KAs2 (C2/m)

The starting structure is a calculated one from the Alexandria database (agm003195822).

The geometry is from HSE06 (our DFT code, 420 eV cutoff) under symmetry constraints. Single-point runs followed with r2SCAN+D3(BJ)-ATM (our DFT code). Values from r2SCAN (our DFT code) and the machine-learned potential MACE-MPA-0 follow a separate relaxation.

Computing times, on virtual CPUs of a shared AMD EPYC server
Method | k-points | One run
HSE06 (our DFT code) | 7×7×7 | 50 s on 8 CPUs
r2SCAN (our DFT code) | 7×7×7 | 93 s on 1 CPU
r2SCAN+D3(BJ)-ATM (our DFT code) | 7×7×7 | 52 s on 1 CPU
TM (VASP) | 7×7×7 | not given
HISS (our DFT code) | 4×4×4 | 37 s on 2 CPUs
MACE-MPA-0 | n/a | under 1 s on 1 CPU
One run is the wall time to compute the 6-atom cell from scratch, at fixed geometry with those k-points, plus any analysis of its bands, orbitals and charges, which differs between methods.

data_KAs2
_symmetry_space_group_name_H-M 'C2/m'
_symmetry_Int_Tables_number 12
_cell_length_a 13.174
_cell_length_b 3.646
_cell_length_c 9.017
_cell_angle_alpha 90
_cell_angle_beta 125.06
_cell_angle_gamma 90
loop_
_atom_site_label
_atom_site_fract_x
_atom_site_fract_y
_atom_site_fract_z
K1 0.1892 0 0.1831
As1 0.0667 0 0.4457
As2 0.471 0 0.2259

Band gap (eV): HSE06 gives 1.07, r2SCAN gives 0.72, r2SCAN+D3(BJ)-ATM gives 0.75
Formation energy (eV/atom): HSE06 gives −0.412, r2SCAN gives −0.465, MACE-MPA-0 gives −0.329
Volume per atom (Å³): HSE06 gives 29.55, r2SCAN gives 29.18, MACE-MPA-0 gives 29.23
Bulk modulus (GPa): MACE-MPA-0 gives 20
Harmonic-mean electron mass (m_e): r2SCAN gives 0.188, r2SCAN+D3(BJ)-ATM gives 0.188
Harmonic-mean hole mass (m_e): r2SCAN gives 0.52, r2SCAN+D3(BJ)-ATM gives 0.54
Shear modulus (GPa): MACE-MPA-0 gives 9
Debye temperature from elasticity (K): MACE-MPA-0 gives 172

In HSE06 the gap is indirect. LDA in the program VASP disagrees on the band gap, giving 0.23 eV. PBEsol in our DFT code disagrees on the band gap, giving 0.35 eV.

At 0 K, PBEsol in our DFT code finds no imaginary vibration at the zone centre.